Relaxed structures: ErCu2In

Films of ErCu2In with (110) faces were cut to different thicknesses. Each has the bulk's composition, and bare surfaces. The in-plane lattice was held at the bulk's, and all atoms relaxed.

ErCu2In (Fm-3m), spin-polarized, relaxed in PBEsol:
{"group": "Fm-3m", "cell": {"a": 6.524}, "sites": [["Cu", "8c", 0.25, 0.25, 0.25], ["Er", "4a", 0, 0, 0], ["In", "4b", 0, 0, 0.5]]}

The (110) surface of ErCu2In (Fm-3m), 4.6 Å film, spin-polarized, relaxed in PBEsol:
8
Lattice="4.6134 0 0 0 6.5243 0 0 0 15.3067" pbc="T T F"
Er 2.307 3.262 6.123
In 2.307 0 6.749
Cu 0 1.318 6.706
Cu 0 5.206 6.706
Cu 2.307 1.944 8.601
In 0 3.262 8.558
Cu 2.307 4.581 8.601
Er 0 0 9.183

The (110) surface of ErCu2In (Fm-3m), 6.9 Å film, spin-polarized, relaxed in PBEsol:
12
Lattice="4.6134 0 0 0 6.5243 0 0 0 17.6133" pbc="T T F"
Er 2.307 3.262 6.312
Cu 0 1.404 6.497
Cu 0 5.121 6.497
In 2.307 0 6.606
Er 0 0 8.807
Cu 2.307 1.843 8.807
In 0 3.262 8.807
Cu 2.307 4.681 8.807
In 2.307 0 11.008
Cu 0 1.404 11.116
Cu 0 5.121 11.116
Er 2.307 3.262 11.301

The (110) surface of ErCu2In (Fm-3m), 9.2 Å film, spin-polarized, relaxed in PBEsol:
16
Lattice="4.6134 0 0 0 6.5243 0 0 0 19.92" pbc="T T F"
Er 2.307 3.262 6.024
In 2.307 0 6.406
Cu 0 1.398 6.648
Cu 0 5.126 6.648
Cu 2.307 1.796 8.414
Cu 2.307 4.728 8.414
In 0 3.262 8.67
Er 0 0 9.034
Er 2.307 3.262 10.886
In 2.307 0 11.25
Cu 0 1.466 11.506
Cu 0 5.058 11.506
Cu 2.307 1.864 13.272
Cu 2.307 4.66 13.272
In 0 3.262 13.514
Er 0 0 13.896
